Relaxed structures: Pd9CuBi2

In Pd9CuBi2, one Pd atom in 18 (site 4 of 4) was replaced by Co, Ni or In. All runs used one cell of 24 atoms, in which the atoms and the lattice relaxed.

Pd9CuBi2 (P4/mmm), relaxed in PBEsol:
{"group": "P4/mmm", "cell": {"a": 4.005, "c": 11.819}, "sites": [["Bi", "2h", 0.5, 0.5, 0.3188], ["Cu", "1c", 0.5, 0.5, 0], ["Pd", "1a", 0, 0, 0], ["Pd", "2e", 0, 0.5, 0.5], ["Pd", "2g", 0, 0, 0.3311], ["Pd", "4i", 0, 0.5, 0.152]]}

Co substituting for Pd (site 4 of 4) in Pd9CuBi2 (P4/mmm), 1 in 18, spin-polarized, relaxed in PBEsol:
24
Lattice="-4.0082 3.9764 0 -4.0082 -3.9764 0 4.0082 0 11.8004" pbc="T T T"
Pd -4.008 -3.886 0.047
Cu -5.995 -1.988 0.028
Cu -2.021 -1.988 0.028
Pd -4.008 -0.091 0.047
Co -4.008 -1.988 1.73
Pd -6.012 0 1.795
Pd -2.004 0 1.795
Pd -4.008 1.988 1.768
Bi -1.995 -1.988 3.754
Bi -2.014 1.988 3.754
Pd -4.008 -0.049 3.862
Pd 0 0.049 3.862
Pd -6.012 0 5.888
Pd -2.004 0 5.888
Pd -4.008 1.988 5.866
Pd 0 1.988 5.901
Pd -4.008 0.01 7.887
Pd 0 -0.01 7.887
Bi -2.024 -1.988 8.048
Bi -1.984 1.988 8.048
Pd 0 -1.988 9.978
Pd -2.004 0 10.037
Pd 2.004 0 10.037
Pd 0 1.988 10.067

Co substituting for Pd (site 4 of 4) in Pd9CuBi2 (P4/mmm), 1 in 18, spin-polarized, relaxed in r2SCAN:
24
Lattice="-4.0779 3.9857 0 -4.0779 -3.9857 0 4.0779 0 11.9008" pbc="T T T"
Pd -4.078 -3.913 0.048
Cu -2.034 -1.993 0.021
Pd -4.078 -0.073 0.048
Cu -2.044 1.993 0.021
Co -4.078 -1.993 1.68
Pd -6.117 0 1.817
Pd -2.039 0 1.817
Pd -4.078 1.993 1.802
Bi -1.95 -1.993 3.816
Bi -2.128 1.993 3.816
Pd -4.078 -0.164 3.864
Pd 0 0.164 3.864
Pd -6.117 0 5.932
Pd -2.039 0 5.932
Pd -4.078 1.993 5.885
Pd 0 1.993 6
Pd -4.078 0.04 7.946
Pd 0 -0.04 7.946
Bi -2.069 -1.993 8.145
Bi -2.009 1.993 8.145
Pd 0 -1.993 10.082
Pd -2.039 0 10.123
Pd 2.039 0 10.123
Pd 0 1.993 10.136

Ni substituting for Pd (site 4 of 4) in Pd9CuBi2 (P4/mmm), 1 in 18, spin-polarized, relaxed in PBEsol:
24
Lattice="-4.004 3.987 0 -4.004 -3.987 0 4.004 0 11.7596" pbc="T T T"
Pd -4.004 -3.899 0.044
Cu -5.965 -1.993 0.033
Cu -2.043 -1.993 0.033
Pd -4.004 -0.088 0.044
Pd -4.004 1.993 1.746
Ni -4.004 -1.993 1.778
Pd -6.006 0 1.794
Pd -2.002 0 1.794
Bi -2.014 -1.993 3.724
Bi -1.99 1.993 3.724
Pd -4.004 -0.02 3.848
Pd 0 0.02 3.848
Pd -4.004 -1.993 5.868
Pd -6.006 0 5.862
Pd -2.002 0 5.862
Pd -4.004 1.993 5.854
Pd -4.004 -0.001 7.862
Pd 0 0.001 7.862
Bi -2.02 -1.993 8.017
Bi -1.984 1.993 8.017
Pd 0 -1.993 9.937
Pd -2.002 0 9.997
Pd 2.002 0 9.997
Pd 0 1.993 10.051

Ni substituting for Pd (site 4 of 4) in Pd9CuBi2 (P4/mmm), 1 in 18, spin-polarized, relaxed in r2SCAN:
24
Lattice="-4.0569 4.0018 0 -4.0569 -4.0018 0 4.0569 0 11.8646" pbc="T T T"
Pd -4.057 -3.907 0.049
Cu -6.059 -2.001 0.031
Cu -2.055 -2.001 0.031
Pd -4.057 -0.095 0.049
Ni -4.057 -2.001 1.74
Pd -6.085 0 1.814
Pd -2.028 0 1.814
Pd -4.057 2.001 1.773
Bi -1.996 -2.001 3.768
Bi -2.061 2.001 3.768
Pd -4.057 -0.087 3.872
Pd 0 0.087 3.872
Pd -6.085 0 5.912
Pd -2.028 0 5.912
Pd -4.057 2.001 5.875
Pd 0 2.001 5.949
Pd -4.057 0.026 7.924
Pd 0 -0.026 7.924
Bi -2.059 -2.001 8.11
Bi -1.997 2.001 8.11
Pd 0 -2.001 10.035
Pd -2.028 0 10.093
Pd 2.028 0 10.093
Pd 0 2.001 10.13

In substituting for Pd (site 4 of 4) in Pd9CuBi2 (P4/mmm), 1 in 18, relaxed in PBEsol:
24
Lattice="-4.0598 3.9549 0 -4.0598 -3.9549 0 4.0598 0 11.9946" pbc="T T T"
In -4.06 -1.977 1.624
Pd -6.09 0 1.832
Pd -2.03 0 1.832
Pd -4.06 1.977 1.892
Pd -4.06 -0.232 3.935
Pd 0 0.232 3.935
Bi -1.846 -1.977 3.954
Bi -2.213 1.977 3.954
Pd 0 -1.977 6.018
Pd -2.03 0 6.003
Pd 2.03 0 6.003
Pd 0 1.977 6.101
Pd -4.06 0.043 8.023
Pd 0 -0.043 8.023
Bi -2.036 -1.977 8.196
Bi -2.024 1.977 8.196
Pd 0 1.977 10.075
Pd 0 -1.977 10.201
Pd -2.03 0 10.156
Pd 2.03 0 10.156
Cu -1.923 1.977 11.942
Cu 1.923 1.977 11.942
Pd 0 0.06 11.965
Pd 0 3.895 11.965

In substituting for Pd (site 4 of 4) in Pd9CuBi2 (P4/mmm), 1 in 18, relaxed in r2SCAN:
24
Lattice="-4.1036 3.9821 0 -4.1036 -3.9821 0 4.1036 0 12.083" pbc="T T T"
In -4.104 -1.991 1.622
Pd -6.155 0 1.839
Pd -2.052 0 1.839
Pd -4.104 1.991 1.914
Pd -4.104 -0.263 3.946
Pd 0 0.263 3.946
Bi -1.857 -1.991 3.985
Bi -2.247 1.991 3.985
Pd -2.052 0 6.04
Pd 2.052 0 6.04
Pd 0 -1.991 6.052
Pd 0 1.991 6.162
Pd 0 -0.051 8.08
Pd -4.104 0.051 8.08
Bi -2.058 -1.991 8.272
Bi -2.046 1.991 8.272
Pd 0 1.991 10.147
Pd -2.052 0 10.238
Pd 2.052 0 10.238
Pd 0 -1.991 10.284
Cu -1.933 1.991 12.034
Cu 1.933 1.991 12.034
Pd 0 0.062 12.057
Pd 0 3.92 12.057
